Relaxed structures: Ti2CoCu

Shear strain was applied to Ti2CoCu between [100] and [001]. The strain is the decrease of the right angle between them, in hundredths of a radian. Only the atoms relaxed in the strained cells.

Ti2CoCu (P4/mmm), +2.25% shear strain between [100] and [001], spin-polarized, relaxed in PBEsol (VASP):
{"group": "P2/m", "cell": {"a": 2.925, "b": 2.925, "c": 6.218, "beta": 91.29}, "sites": [["Co", "1c", 0, 0, 0.5], ["Cu", "1a", 0, 0, 0], ["Ti", "2n", 0.4935, 0.5, 0.7381]]}

Ti2CoCu (P4/mmm), +4.5% shear strain between [100] and [001], spin-polarized, relaxed in PBEsol (VASP):
{"group": "P2/m", "cell": {"a": 2.926, "b": 2.925, "c": 6.219, "beta": 92.58}, "sites": [["Co", "1c", 0, 0, 0.5], ["Cu", "1a", 0, 0, 0], ["Ti", "2n", 0.4874, 0.5, 0.7379]]}

Ti2CoCu (P4/mmm), +6.75% shear strain between [100] and [001], spin-polarized, relaxed in PBEsol (VASP):
{"group": "P2/m", "cell": {"a": 2.926, "b": 2.925, "c": 6.221, "beta": 93.87}, "sites": [["Co", "1c", 0, 0, 0.5], ["Cu", "1a", 0, 0, 0], ["Ti", "2n", 0.4818, 0.5, 0.7376]]}
